Relaxed structures from a DFT study of W on Y's site in YOF (R-3m)

They can include metastable forms and reference structures, such as a clean host or a free molecule. Learned potentials proposed many of the starting structures, and made any amorphous part.

A periodic cell (F44O44WY43, charge -5, atomic moments summing to 1.9 μB), relaxed in r2SCAN:
132
Lattice="-1.8981 -1.0959 12.5995 -11.3886 2.1917 -6.2998 3.7962 -10.9587 -6.2998" pbc="T T T"
O -7.569 -8.751 -10.461
O -5.512 -7.569 -8.633
O -7.605 -4.359 -8.631
Y -3.843 -8.769 -8.021
Y -5.727 -5.524 -8.035
F -1.911 -9.882 -6.973
F -9.461 -3.267 -6.969
F -3.761 -6.53 -6.911
F -7.571 -6.324 -6.877
F -3.74 -8.702 -5.561
F -0.046 -8.746 -5.601
F -5.625 -5.458 -5.552
F -1.867 -5.484 -5.564
F -9.535 -5.436 -5.562
F -7.572 -2.194 -5.62
F -9.439 1.076 -5.648
F -7.442 -8.677 -5.46
Y -5.72 -9.854 -4.586
Y -7.607 -6.601 -4.588
Y -9.499 -3.268 -4.554
Y -5.686 -3.301 -4.558
Y -7.591 -0.008 -4.581
Y -1.897 -9.863 -4.522
Y 1.895 -9.939 -4.5
Y -3.767 -6.564 -4.527
Y 0.008 -6.578 -4.528
O -1.876 -7.653 -3.959
O 1.882 -7.655 -4.02
O -5.64 -7.637 -3.954
O -7.592 -4.376 -4.017
O -3.769 -4.366 -3.976
O -9.464 -1.106 -4.034
O -5.668 -1.111 -4.024
O -5.696 -9.856 -2.287
O -1.956 -9.837 -2.276
O 1.887 -9.735 -2.314
O -7.6 -6.577 -2.293
O 0.009 -6.564 -2.254
O -9.479 -3.292 -2.297
O -5.701 -3.303 -2.294
O -1.882 -3.3 -2.264
O -11.27 -0.059 -2.324
O -7.556 -0.022 -2.335
O -3.809 0.01 -2.282
O -3.772 -6.563 -2.244
Y -9.504 -7.708 -1.76
Y -7.61 -4.395 -1.754
Y -5.69 -1.091 -1.753
Y -5.692 -7.671 -1.727
Y -1.869 -7.699 -1.701
Y 1.919 -7.691 -1.705
Y -3.777 -4.378 -1.724
Y 0.007 -4.384 -1.712
Y -9.49 -1.068 -1.725
Y -1.859 -1.069 -1.739
F -3.821 -8.762 -0.656
F -7.548 -8.733 -0.677
F -9.522 -5.466 -0.72
F -5.715 -5.484 -0.695
F -1.893 -5.479 -0.656
F -7.578 -2.2 -0.697
F -3.821 -2.211 -0.729
F 0.01 -2.234 -0.667
F -0.016 -8.694 -0.649
F -9.248 0.982 -0.579
F -9.508 -7.629 0.646
F -7.652 -4.402 0.622
F -1.947 -1.123 0.64
F -0.168 -10.801 0.737
F -5.692 -7.664 0.703
F -1.929 -7.677 0.72
F -3.829 -4.412 0.664
F 0.016 -4.421 0.689
F -9.492 -1.16 0.708
F -5.718 -1.113 0.66
Y -9.524 -5.498 1.717
Y -5.733 -5.498 1.733
Y -11.389 -2.177 1.735
Y -7.608 -2.207 1.713
Y -3.792 -2.191 1.707
Y -7.618 -8.785 1.788
Y -3.815 -8.78 1.767
Y -0.002 -8.765 1.752
Y -1.912 -5.475 1.781
Y -0.058 -2.151 1.792
O -5.789 -3.348 2.212
O -1.919 -3.344 2.229
O -3.863 0.001 2.238
O -5.676 -9.9 2.276
O -1.945 -9.855 2.341
O 1.88 -9.859 2.275
O -3.828 -6.58 2.303
O -0.003 -6.559 2.31
O -7.636 -6.549 2.259
O -9.5 -3.303 2.28
O -11.389 -0.004 2.276
O -7.6 -0.018 2.281
O -3.992 -2.318 3.821
O -3.818 -8.763 4.041
O -0.023 -8.765 4.017
O -5.73 -5.499 3.995
O -1.916 -5.54 4.017
O -11.382 -2.189 4.014
O -7.619 -2.211 3.979
Y -9.496 -3.297 4.543
Y -11.421 0.028 4.54
Y -1.917 -9.862 4.587
Y -3.811 -6.567 4.575
Y -0.025 -6.547 4.569
Y -5.728 -3.315 4.555
Y -1.997 -3.115 4.616
W -0.884 -0.509 4.588
Y -3.7 -0.187 4.618
Y -7.589 -0.003 4.551
F -0.056 -10.935 5.628
F -1.907 -7.682 5.642
F -3.865 -4.484 5.618
F -7.633 -4.4 5.624
F 0.034 -4.423 5.612
F -9.462 -1.115 5.598
F -5.821 -1.126 5.602
F -3.504 -2.018 6.171
F -0.021 -6.574 6.986
F -1.845 -3.489 7.044
F -5.735 -3.335 6.997
F -7.591 0.01 6.988
Y -1.873 -1.078 7.492
Y -3.77 -4.329 8.035
Y -5.64 -1.111 8.022
O -1.891 -5.503 8.644
O -3.813 -2.201 8.674
O -1.89 -1.088 10.463

A periodic cell (F22O22WY21, charge -4, atomic moments summing to 0.9 μB), relaxed in r2SCAN:
66
Lattice="7.5924 -6.5752 0 -7.5924 -2.1917 6.2998 -1.8981 -7.6711 -6.2998" pbc="T T T"
F 0.133 -8.97 -5.722
Y -1.911 -9.933 -4.57
Y 1.919 -9.862 -4.554
Y 3.866 -13.189 -4.532
O -1.729 -7.83 -4.465
Y -0.042 -6.503 -4.423
O 0.037 -10.974 -3.956
O 3.753 -10.947 -3.976
O 1.921 -7.679 -4.015
W -2.454 -7.692 -2.464
O 1.929 -9.859 -2.31
O -1.777 -9.792 -2.316
O 5.69 -9.77 -2.282
O 0.251 -6.509 -2.252
O -0.003 -13.147 -2.226
Y -3.746 -10.793 -1.786
O -3.926 -6.517 -1.835
Y 3.865 -10.971 -1.717
Y 0.026 -10.903 -1.704
Y -5.668 -7.755 -1.717
Y 1.906 -7.697 -1.692
Y 5.695 -7.638 -1.71
Y -0.069 -4.45 -1.714
F -5.564 -12.038 -0.739
F -1.919 -11.965 -0.744
F 3.77 -8.81 -0.651
F -0.046 -2.197 -0.671
F 1.803 -11.924 -0.576
F 0.222 -8.873 -0.55
F -7.597 -8.813 -0.629
F 1.965 -5.447 -0.605
F -4.03 -8.93 -0.456
F -1.875 -5.171 -0.49
F -1.857 -14.125 0.636
F 5.593 -7.717 0.614
F 1.949 -7.631 0.734
F 0.088 -4.393 0.726
F 3.782 -4.32 0.679
F -3.744 -11.026 0.755
F -0.107 -10.981 0.762
F -1.927 -7.663 0.834
F -5.764 -7.592 0.751
F -3.857 -4.371 0.784
Y -0.038 -8.751 1.719
Y -1.932 -12.085 1.797
Y -3.802 -8.75 1.777
Y 3.834 -8.718 1.785
Y -1.917 -5.53 1.755
Y 1.921 -5.458 1.78
Y -5.717 -5.443 1.766
O -1.921 -9.84 2.333
O 1.843 -9.84 2.297
O 0.029 -6.57 2.313
O -7.583 -6.489 2.344
O 3.723 -6.526 2.312
O -1.912 -3.364 2.272
O -3.838 -6.563 2.352
O -0.01 -8.746 4.03
O -1.869 -5.495 4.009
O -3.89 -2.258 4
O -3.787 -8.748 4.069
O -5.697 -5.466 4.069
Y -3.791 -6.534 4.616
Y 0.013 -6.54 4.588
Y -5.73 -3.297 4.595
F -1.864 -7.653 5.623

A periodic cell (F22O22WY21, charge -4, atomic moments summing to 0.9 μB), relaxed in r2SCAN:
66
Lattice="7.5924 -6.5752 0 -7.5924 -2.1917 6.2998 -1.8981 -7.6711 -6.2998" pbc="T T T"
F 0.148 -8.887 -5.746
O -1.824 -7.589 -4.67
Y 1.869 -9.864 -4.53
Y -1.893 -9.801 -4.546
Y 3.84 -13.25 -4.371
O 0.065 -11.067 -4.018
O 3.806 -10.935 -4.002
W -1.466 -8.051 -2.537
O -0.012 -13.181 -2.262
O 1.934 -9.862 -2.262
O 5.673 -9.792 -2.297
O -0.037 -6.472 -2.289
O -1.897 -10.002 -2.159
O -4.166 -6.356 -2.237
Y -3.818 -10.9 -1.762
Y 0.019 -10.937 -1.773
Y 1.766 -7.688 -1.799
Y 3.796 -10.938 -1.703
Y -5.687 -7.713 -1.728
Y 5.645 -7.632 -1.702
Y -0.076 -4.372 -1.71
F -5.612 -12.103 -0.696
F -1.914 -12.051 -0.716
F -7.605 -8.794 -0.679
F 3.732 -8.743 -0.685
F 1.875 -5.491 -0.687
F -0.05 -2.16 -0.696
F -4.032 -8.876 -0.565
F -0.118 -8.694 -0.646
F -1.936 -5.24 -0.577
F 1.745 -11.944 -0.539
F -1.854 -14.077 0.634
F 5.569 -7.721 0.646
F -3.763 -10.998 0.693
F -0.111 -10.886 0.71
F 1.837 -7.701 0.651
F -5.732 -7.583 0.705
F -3.89 -4.366 0.721
F 0.04 -4.413 0.703
F 3.803 -4.429 0.685
F -1.951 -7.627 0.844
Y -1.94 -12.038 1.735
Y -7.557 -8.769 1.714
Y 3.785 -8.78 1.744
Y -3.786 -8.72 1.721
Y -0.073 -8.733 1.715
Y -1.912 -5.485 1.724
Y 1.897 -5.502 1.743
Y -5.749 -5.452 1.766
O -5.603 -9.846 2.24
O 1.816 -9.852 2.289
O -1.943 -9.83 2.327
O -0.001 -6.565 2.311
O 3.716 -6.637 2.283
O -7.62 -6.498 2.319
O -3.858 -6.527 2.332
O -1.969 -3.345 2.277
O -3.828 -8.739 4.029
O -0.043 -8.746 4.01
O -1.903 -5.508 4.004
O -3.889 -2.256 3.994
O -5.717 -5.464 4.066
Y -3.806 -6.567 4.602
Y -0.018 -6.548 4.604
Y -5.757 -3.284 4.571
F -1.894 -7.662 5.638

A periodic cell (F22O22WY21, charge +3), relaxed in HSE06:
66
Lattice="7.5924 -6.5752 0 -7.5924 -2.1917 6.2998 -1.8981 -7.6711 -6.2998" pbc="T T T"
F -0.064 -8.766 -5.572
Y 3.723 -13.114 -4.715
Y -1.889 -9.909 -4.661
Y 1.866 -9.873 -4.505
O 1.999 -14.169 -3.903
O 3.789 -11.092 -3.93
O -0.071 -10.914 -3.869
O -1.924 -7.631 -3.919
O 1.794 -7.626 -3.928
O 5.698 -9.764 -2.373
O -0.015 -13.196 -2.271
O 1.979 -9.871 -2.3
O -1.886 -9.456 -2.137
O -3.461 -6.772 -2.089
O -0.332 -6.795 -2.122
W -1.901 -7.666 -2.003
Y -3.92 -11.003 -1.66
Y 0.134 -11.011 -1.656
Y 3.875 -10.871 -1.695
Y -5.745 -7.757 -1.69
Y 1.969 -7.732 -1.667
Y -0.019 -4.293 -1.708
F 2.04 -12.113 -0.823
F -1.922 -11.878 -0.818
F 1.755 -5.546 -0.842
F -5.734 -12.034 -0.662
F -7.578 -8.796 -0.671
F 3.829 -8.768 -0.677
F -0.01 -2.203 -0.695
F -4.022 -8.936 -0.596
F 0.267 -8.941 -0.577
F -1.862 -5.185 -0.624
F -1.879 -7.659 -0.008
F -1.899 -14.216 0.626
F 0.04 -11.177 0.707
F -5.762 -7.627 0.702
F 5.744 -7.645 0.69
F 3.686 -4.391 0.678
F 0.094 -4.329 0.732
F -3.841 -11.077 0.812
F 2.022 -7.575 0.759
F -3.807 -4.337 0.764
Y -7.56 -8.737 1.615
Y -1.896 -12.061 1.731
Y -3.85 -8.806 1.736
Y 0.046 -8.77 1.713
Y -1.907 -5.415 1.743
Y 3.813 -8.747 1.766
Y -5.671 -5.495 1.76
Y 1.882 -5.475 1.797
O -1.883 -9.781 2.183
O -3.738 -6.631 2.229
O -0.067 -6.581 2.234
O 1.882 -9.86 2.272
O -7.607 -6.705 2.401
O -1.803 -3.232 2.39
O -3.801 -8.797 3.997
O 0 -8.738 3.999
O -5.689 -5.472 3.976
O -1.955 -5.473 4.01
O -3.851 -2.217 3.97
Y -1.887 -9.805 4.49
Y -3.828 -6.6 4.513
Y -0.05 -6.559 4.512
Y -5.721 -3.292 4.523
F -1.945 -7.644 5.615

A periodic cell (F22O22WY21, charge +2, net moment 1 μB), relaxed in HSE06:
66
Lattice="7.5924 -6.5752 0 -7.5924 -2.1917 6.2998 -1.8981 -7.6711 -6.2998" pbc="T T T"
F -0.044 -8.777 -5.578
Y 3.758 -13.137 -4.683
Y -1.89 -9.876 -4.6
Y 1.88 -9.875 -4.522
O -1.932 -7.629 -3.964
O 1.829 -7.633 -3.956
O 1.992 -14.174 -3.908
O 3.79 -11.09 -3.929
O -0.044 -10.932 -3.904
O 5.691 -9.779 -2.36
O -0.017 -13.184 -2.275
O 1.96 -9.863 -2.312
O -1.858 -9.519 -2.218
O -0.258 -6.802 -2.174
O -3.514 -6.766 -2.071
W -1.921 -7.635 -1.961
Y 5.7 -7.625 -1.795
Y -3.874 -10.973 -1.694
Y 0.077 -10.965 -1.684
Y 3.851 -10.884 -1.698
Y -5.745 -7.743 -1.685
Y 1.935 -7.715 -1.692
Y -0.02 -4.32 -1.704
F 2.004 -12.089 -0.807
F -1.925 -11.915 -0.803
F 1.784 -5.525 -0.813
F -5.71 -12.027 -0.679
F -7.582 -8.795 -0.663
F 3.807 -8.775 -0.687
F -0.008 -2.205 -0.696
F -4.017 -8.942 -0.597
F 0.259 -8.93 -0.569
F -1.866 -5.211 -0.646
F -1.885 -7.651 0.135
F -1.893 -14.198 0.631
F 0.022 -11.153 0.708
F 5.714 -7.662 0.677
F -5.759 -7.622 0.705
F 3.71 -4.389 0.671
F -3.814 -4.348 0.75
F 0.078 -4.338 0.736
F -3.819 -11.079 0.803
F 2.015 -7.577 0.753
Y -1.895 -12.065 1.74
Y -7.583 -8.758 1.675
Y -3.831 -8.794 1.723
Y 0.028 -8.764 1.709
Y -1.901 -5.436 1.724
Y 3.805 -8.749 1.76
Y -5.685 -5.495 1.757
Y 1.891 -5.469 1.788
O -1.884 -9.794 2.207
O -3.748 -6.619 2.239
O -0.052 -6.583 2.245
O 1.875 -9.86 2.273
O -7.604 -6.682 2.397
O -1.831 -3.248 2.362
O -3.8 -8.786 3.999
O -0.004 -8.742 4.003
O -5.687 -5.473 3.981
O -1.938 -5.473 3.999
O -3.848 -2.21 3.967
Y -3.815 -6.589 4.518
Y -0.038 -6.558 4.52
Y -5.72 -3.292 4.531
F -1.929 -7.647 5.625

A periodic cell (F22O22WY21, charge +1, net moment 2 μB), relaxed in HSE06:
66
Lattice="7.5924 -6.5752 0 -7.5924 -2.1917 6.2998 -1.8981 -7.6711 -6.2998" pbc="T T T"
F -0.021 -8.784 -5.598
Y 3.788 -13.153 -4.596
Y -1.892 -9.859 -4.581
Y 1.887 -9.872 -4.538
O 3.791 -11.037 -3.965
O -1.912 -7.657 -3.99
O 1.852 -7.64 -3.971
O 1.953 -14.198 -3.941
O -0.039 -10.934 -3.926
O -0.01 -13.169 -2.285
O -5.728 -9.875 -2.329
O 1.941 -9.869 -2.317
O 5.689 -9.809 -2.345
O -1.886 -9.606 -2.215
O -3.583 -6.698 -2.196
O -0.217 -6.725 -2.211
W -1.904 -7.67 -1.897
Y 5.693 -7.641 -1.774
Y -3.841 -10.958 -1.713
Y 0.048 -10.952 -1.7
Y 3.839 -10.939 -1.72
Y -5.7 -7.708 -1.707
Y 1.91 -7.704 -1.714
Y -0.025 -4.362 -1.712
F 1.963 -12.07 -0.772
F -1.919 -11.961 -0.771
F 1.82 -5.516 -0.79
F -5.691 -12.03 -0.689
F -7.575 -8.785 -0.671
F 3.793 -8.782 -0.695
F -0.012 -2.209 -0.692
F -3.958 -8.881 -0.638
F 0.202 -8.89 -0.603
F -1.882 -5.275 -0.647
F -1.895 -7.663 0.309
F -1.885 -14.207 0.655
F 0.009 -11.098 0.707
F 5.695 -7.671 0.683
F -5.735 -7.628 0.703
F 1.98 -7.6 0.736
F -3.816 -4.359 0.74
F 0.063 -4.357 0.725
F 3.717 -4.379 0.681
F -3.81 -11.03 0.767
Y -1.897 -12.059 1.741
Y -7.598 -8.768 1.711
Y -3.814 -8.776 1.716
Y 0.011 -8.762 1.709
Y 3.796 -8.756 1.748
Y -1.899 -5.455 1.722
Y -5.692 -5.491 1.757
Y 1.893 -5.471 1.775
O -1.889 -9.81 2.237
O 1.872 -9.857 2.279
O -3.76 -6.605 2.263
O -0.039 -6.585 2.264
O -1.847 -3.262 2.342
O -7.597 -6.648 2.37
O -3.798 -8.78 3.998
O -0.007 -8.75 4.008
O -5.689 -5.476 3.99
O -1.92 -5.475 4
Y -3.803 -6.583 4.539
Y -0.024 -6.565 4.539
Y -5.713 -3.288 4.539
F -1.918 -7.654 5.639

A periodic cell (F22O22WY21, net moment 1 μB), relaxed in HSE06:
66
Lattice="7.5924 -6.5752 0 -7.5924 -2.1917 6.2998 -1.8981 -7.6711 -6.2998" pbc="T T T"
F -0.021 -8.776 -5.632
Y -1.862 -9.945 -4.662
Y 3.72 -13.107 -4.536
Y 1.895 -9.844 -4.527
O 0.007 -11.002 -3.984
O 3.806 -10.92 -4.039
O -1.923 -7.638 -3.987
O 1.932 -7.635 -4.027
O -4.009 -6.459 -2.387
O 0.033 -13.173 -2.282
O 1.961 -9.878 -2.268
O -1.879 -9.806 -2.265
O 5.719 -9.84 -2.326
O -0.033 -6.635 -2.258
W -1.247 -8.052 -2.247
Y -5.634 -7.688 -1.759
Y 2.001 -7.713 -1.758
Y -3.851 -10.963 -1.711
Y 0.105 -11.021 -1.74
Y 3.85 -11.017 -1.736
Y 5.695 -7.656 -1.75
Y -0.036 -4.356 -1.723
F -5.7 -12.038 -0.677
F -1.877 -12.021 -0.746
F -7.572 -8.794 -0.687
F 3.84 -8.741 -0.682
F 1.877 -5.525 -0.741
F -0.008 -2.211 -0.689
F 1.879 -12.023 -0.628
F -3.957 -8.867 -0.628
F -0.079 -8.762 -0.615
F -1.877 -5.282 -0.601
F 1.871 -7.707 0.644
F -1.875 -14.265 0.675
F -3.771 -10.998 0.692
F -0.016 -10.976 0.703
F 5.761 -7.662 0.702
F -5.723 -7.629 0.687
F -3.82 -4.362 0.736
F 0.08 -4.376 0.691
F 3.764 -4.377 0.69
F -1.901 -7.641 0.875
Y -7.506 -8.753 1.616
Y -1.898 -12.054 1.738
Y 3.806 -8.791 1.729
Y -3.746 -8.738 1.689
Y -1.91 -5.504 1.727
Y 1.906 -5.518 1.747
Y -0.031 -8.745 1.764
Y -5.709 -5.47 1.76
O 3.769 -6.632 2.241
O -1.893 -9.876 2.303
O 1.873 -9.855 2.296
O -7.588 -6.644 2.328
O -3.834 -6.553 2.316
O 0.02 -6.552 2.323
O -1.828 -3.276 2.311
O -3.776 -8.767 3.99
O -0.007 -8.751 4.024
O -5.721 -5.467 4.026
O -1.921 -5.475 4.013
O -3.804 -2.236 3.96
Y -5.697 -3.281 4.527
Y -3.811 -6.577 4.553
Y -0.009 -6.553 4.56
F -1.919 -7.655 5.608

A periodic cell (F22O22WY21, charge -1, net moment 2 μB), relaxed in HSE06:
66
Lattice="7.5924 -6.5752 0 -7.5924 -2.1917 6.2998 -1.8981 -7.6711 -6.2998" pbc="T T T"
F -0.003 -8.784 -5.648
Y -1.835 -9.933 -4.607
Y 3.715 -13.104 -4.531
Y 1.886 -9.839 -4.521
O 0.038 -11.036 -4.009
O 3.81 -10.918 -4.035
O -1.965 -7.621 -4.025
O -4.019 -6.459 -2.376
O 0.023 -13.174 -2.286
O -1.919 -9.9 -2.261
O 1.972 -9.884 -2.266
O 5.712 -9.837 -2.322
W -1.208 -8.071 -2.31
O 0.023 -6.545 -2.25
Y 0.077 -10.986 -1.766
Y 1.957 -7.707 -1.782
Y 3.842 -11.011 -1.736
Y -3.829 -10.95 -1.718
Y -5.648 -7.686 -1.749
Y 5.691 -7.663 -1.742
Y -0.036 -4.368 -1.718
F -1.87 -12.064 -0.717
F -5.696 -12.045 -0.679
F -7.577 -8.794 -0.677
F 3.828 -8.739 -0.682
F 1.919 -5.502 -0.706
F -0.006 -2.202 -0.68
F 1.858 -12.027 -0.626
F -3.975 -8.861 -0.619
F -0.069 -8.759 -0.628
F -1.89 -5.267 -0.589
F 1.865 -7.709 0.644
F -1.878 -14.262 0.681
F -3.757 -11.002 0.682
F -0.021 -10.955 0.697
F 5.734 -7.673 0.695
F -5.725 -7.626 0.702
F -3.842 -4.364 0.726
F 0.077 -4.382 0.702
F 3.793 -4.377 0.682
F -1.899 -7.638 0.868
Y -1.898 -12.055 1.736
Y -7.507 -8.781 1.68
Y 3.804 -8.794 1.727
Y -3.743 -8.735 1.687
Y -1.905 -5.495 1.725
Y 1.91 -5.522 1.74
Y -0.032 -8.747 1.757
Y -5.718 -5.471 1.755
O 3.765 -6.636 2.246
O -1.893 -9.871 2.304
O 1.867 -9.858 2.297
O -5.616 -9.834 2.253
O -7.595 -6.611 2.314
O 0.019 -6.558 2.321
O -3.829 -6.545 2.312
O -1.857 -3.285 2.291
O -3.776 -8.759 3.991
O -0.008 -8.756 4.022
O -5.714 -5.469 4.024
O -1.907 -5.48 4.012
O -3.811 -2.232 3.962
Y -5.699 -3.282 4.535
Y -3.804 -6.574 4.554
Y 0.001 -6.559 4.569
F -1.909 -7.662 5.608

A periodic cell (F22O22WY21, charge -2, net moment 3 μB), relaxed in HSE06:
66
Lattice="7.5924 -6.5752 0 -7.5924 -2.1917 6.2998 -1.8981 -7.6711 -6.2998" pbc="T T T"
F 0.024 -8.798 -5.671
Y -1.841 -9.892 -4.562
Y 3.763 -13.129 -4.513
Y 1.87 -9.834 -4.507
O -1.937 -7.644 -4.089
O 0.051 -11.054 -4.032
O 3.817 -10.927 -4.028
O -4.002 -6.472 -2.36
O 0.019 -13.177 -2.292
O -1.955 -10.004 -2.287
O 1.99 -9.898 -2.265
O 5.702 -9.827 -2.315
W -1.143 -8.11 -2.266
O 0.087 -6.455 -2.282
Y 0.05 -10.954 -1.786
Y 1.908 -7.702 -1.802
Y -3.83 -10.953 -1.734
Y 3.841 -11.013 -1.74
Y -5.652 -7.678 -1.744
Y 5.676 -7.66 -1.736
Y -0.035 -4.36 -1.725
F -5.695 -12.062 -0.689
F -1.867 -12.092 -0.69
F -7.585 -8.79 -0.677
F 3.814 -8.738 -0.683
F 1.945 -5.481 -0.673
F -0.01 -2.182 -0.681
F 1.844 -12.036 -0.63
F -3.978 -8.86 -0.619
F -0.02 -8.779 -0.577
F -1.893 -5.269 -0.587
F -1.885 -14.251 0.678
F -3.755 -11.007 0.67
F -0.028 -10.944 0.701
F 1.875 -7.696 0.661
F 5.699 -7.68 0.68
F -5.729 -7.623 0.71
F -3.866 -4.367 0.708
F 0.065 -4.377 0.707
F 3.827 -4.385 0.685
F -1.897 -7.638 0.862
Y -1.904 -12.054 1.731
Y -7.546 -8.795 1.732
Y 3.795 -8.788 1.723
Y -3.753 -8.73 1.688
Y -5.731 -5.471 1.747
Y -1.902 -5.487 1.72
Y 1.918 -5.518 1.738
Y -0.034 -8.746 1.765
O -5.593 -9.835 2.235
O -1.899 -9.865 2.306
O 1.861 -9.856 2.298
O -7.608 -6.564 2.296
O 0.017 -6.559 2.32
O 3.776 -6.632 2.258
O -3.829 -6.537 2.307
O -1.907 -3.297 2.268
O -0.011 -8.755 4.022
O -3.781 -8.75 3.99
O -5.709 -5.465 4.021
O -1.902 -5.488 4.009
O -3.825 -2.226 3.967
Y -5.702 -3.281 4.546
Y -3.804 -6.577 4.557
Y 0.009 -6.553 4.573
F -1.9 -7.667 5.603

A periodic cell (F22O22WY21, charge -3), relaxed in HSE06:
66
Lattice="7.5924 -6.5752 0 -7.5924 -2.1917 6.2998 -1.8981 -7.6711 -6.2998" pbc="T T T"
F 0.237 -8.964 -5.716
O -1.882 -7.657 -5.554
Y 4.01 -13.288 -4.551
Y -1.884 -9.615 -4.579
Y -0.199 -6.683 -4.564
Y 1.92 -9.9 -4.528
O 3.804 -11.045 -3.953
O 1.888 -7.668 -3.974
O 1.93 -14.212 -3.929
O -0.018 -10.94 -3.926
O 1.924 -9.895 -2.33
O 5.66 -9.819 -2.273
W -1.892 -7.663 -2.323
O 0.016 -13.136 -2.247
O -1.886 -9.622 -2.198
O -0.167 -6.701 -2.154
O -3.623 -6.695 -2.13
Y -3.794 -10.917 -1.781
Y 1.872 -7.712 -1.757
Y 3.827 -11.002 -1.736
Y 0.006 -10.911 -1.738
Y -5.65 -7.696 -1.716
Y 5.703 -7.634 -1.694
Y -0.045 -4.419 -1.694
F -1.921 -11.872 -0.858
F -5.547 -12.069 -0.777
F 1.844 -5.53 -0.799
F 1.948 -12.04 -0.737
F 3.669 -8.854 -0.73
F -7.5 -8.747 -0.739
F -0.037 -2.27 -0.742
F -4.029 -8.951 -0.555
F -1.909 -5.234 -0.569
F 0.256 -8.923 -0.541
F -1.832 -13.911 0.561
F 5.428 -7.787 0.596
F 3.65 -4.333 0.65
F -0.032 -11.1 0.726
F -5.697 -7.574 0.727
F 0.085 -4.424 0.724
F -3.766 -11.052 0.802
F 1.968 -7.588 0.751
F -3.854 -4.379 0.788
F -1.909 -7.647 0.857
Y -0.038 -8.734 1.739
Y -1.905 -12.062 1.826
Y -3.81 -8.755 1.758
Y 3.765 -8.764 1.775
Y -5.731 -5.5 1.807
Y -1.865 -5.473 1.754
Y 1.925 -5.442 1.809
O -1.895 -9.855 2.32
O 1.825 -9.862 2.309
O -3.817 -6.564 2.346
O 0.044 -6.566 2.325
O -1.881 -3.27 2.319
O -7.598 -6.604 2.412
O -3.794 -8.782 4.029
O -0.026 -8.743 3.994
O -1.861 -5.493 3.984
O -3.847 -2.217 3.978
O -5.698 -5.457 4.051
Y -3.791 -6.557 4.57
Y 0.013 -6.58 4.595
Y -5.754 -3.265 4.598
F -1.971 -7.598 5.594

A periodic cell (F22O22WY21, charge -4, net moment 1 μB), relaxed in HSE06:
66
Lattice="7.5924 -6.5752 0 -7.5924 -2.1917 6.2998 -1.8981 -7.6711 -6.2998" pbc="T T T"
F 0.257 -8.969 -5.746
O -1.86 -7.671 -5.571
Y -1.858 -9.621 -4.583
Y -0.18 -6.701 -4.571
Y 4.054 -13.307 -4.525
Y 1.912 -9.9 -4.516
O 3.811 -11.068 -3.956
O -0.02 -10.965 -3.97
O 1.915 -7.652 -4.016
O 1.953 -14.206 -3.932
O 0.019 -13.123 -2.257
O 1.958 -9.924 -2.333
O 5.654 -9.808 -2.277
W -1.801 -7.704 -2.342
O -1.982 -9.711 -2.197
O -3.625 -6.704 -2.078
O -0.129 -6.585 -2.141
Y -3.812 -10.924 -1.793
Y -0.045 -10.81 -1.787
Y 1.775 -7.735 -1.803
Y 3.83 -11.03 -1.735
Y -5.629 -7.677 -1.719
Y 5.677 -7.631 -1.691
Y -0.045 -4.402 -1.699
F -5.545 -12.087 -0.778
F -1.931 -11.91 -0.845
F 1.872 -5.506 -0.777
F 1.926 -12.022 -0.709
F 3.657 -8.853 -0.718
F -7.496 -8.736 -0.746
F -0.04 -2.261 -0.744
F -4.069 -8.983 -0.528
F 0.307 -8.944 -0.454
F -1.909 -5.197 -0.544
F -1.826 -13.931 0.571
F 5.43 -7.779 0.593
F -0.061 -11.093 0.738
F -5.7 -7.561 0.725
F 0.086 -4.432 0.726
F 3.674 -4.333 0.655
F -3.759 -11.074 0.81
F -1.904 -7.647 0.849
F 1.976 -7.572 0.773
F -3.87 -4.38 0.797
Y -1.871 -5.472 1.746
Y -1.905 -12.073 1.824
Y -3.808 -8.752 1.756
Y 3.767 -8.757 1.766
Y -0.045 -8.73 1.76
Y -5.743 -5.49 1.79
Y 1.94 -5.45 1.807
O -1.902 -9.851 2.327
O 1.817 -9.854 2.311
O -3.822 -6.562 2.342
O 0.041 -6.562 2.332
O -1.903 -3.285 2.295
O -7.594 -6.584 2.398
O -3.807 -8.782 4.023
O -0.033 -8.737 4.001
O -1.863 -5.502 3.975
O -5.693 -5.446 4.045
O -3.861 -2.217 3.969
Y -3.799 -6.571 4.571
Y 0.024 -6.559 4.599
Y -5.76 -3.254 4.596
F -1.97 -7.599 5.599

A periodic cell (F22O22WY21, charge -5, net moment 2 μB), relaxed in HSE06:
66
Lattice="7.5924 -6.5752 0 -7.5924 -2.1917 6.2998 -1.8981 -7.6711 -6.2998" pbc="T T T"
F 0.225 -8.943 -5.727
O -1.92 -7.661 -5.614
Y 3.978 -13.289 -4.578
Y 1.915 -9.878 -4.558
Y -1.899 -9.584 -4.557
Y -0.257 -6.683 -4.539
O -0.007 -10.951 -3.971
O 3.774 -11.02 -4.032
O 1.899 -7.649 -3.998
O 1.94 -9.895 -2.376
W -2.009 -7.617 -2.373
O 0.024 -13.138 -2.259
O 5.653 -9.775 -2.294
O -1.778 -9.73 -2.137
O -0.04 -6.73 -2.076
O -3.791 -6.595 -2.117
Y 3.849 -11.026 -1.804
Y 0.023 -10.905 -1.756
Y -3.71 -10.795 -1.821
Y -5.605 -7.733 -1.761
Y 1.863 -7.732 -1.758
Y 5.731 -7.634 -1.692
Y -0.128 -4.543 -1.724
F -1.921 -11.938 -0.829
F 1.91 -5.494 -0.786
F -5.516 -12.065 -0.743
F 1.922 -11.954 -0.669
F 3.636 -8.922 -0.677
F -7.498 -8.751 -0.743
F -0.043 -2.305 -0.737
F -4.075 -8.967 -0.477
F 0.336 -8.985 -0.491
F -1.97 -5.134 -0.474
F -1.793 -13.93 0.564
F 5.383 -7.769 0.553
F 3.679 -4.342 0.65
F 1.953 -7.574 0.743
F -5.686 -7.537 0.71
F 0.093 -4.497 0.702
F -0.066 -11.109 0.758
F -3.729 -11.029 0.815
F -1.903 -7.637 0.827
F -3.865 -4.391 0.908
Y -0.038 -8.734 1.732
Y -1.902 -12.09 1.823
Y -3.811 -8.762 1.778
Y 3.783 -8.764 1.778
Y -5.73 -5.497 1.803
Y -1.869 -5.472 1.775
Y 1.92 -5.439 1.793
O -1.887 -9.838 2.318
O 1.802 -9.847 2.307
O 0.041 -6.577 2.341
O 3.778 -6.544 2.32
O -1.844 -3.285 2.275
O -7.565 -6.608 2.396
O -3.808 -6.592 2.365
O -0.022 -8.74 3.99
O -1.852 -5.473 3.981
O -5.677 -5.446 4.043
O -3.871 -2.263 3.972
O -3.776 -8.802 4.053
Y 0.026 -6.563 4.601
Y -3.79 -6.537 4.578
Y -5.765 -3.277 4.602
F -1.961 -7.567 5.578
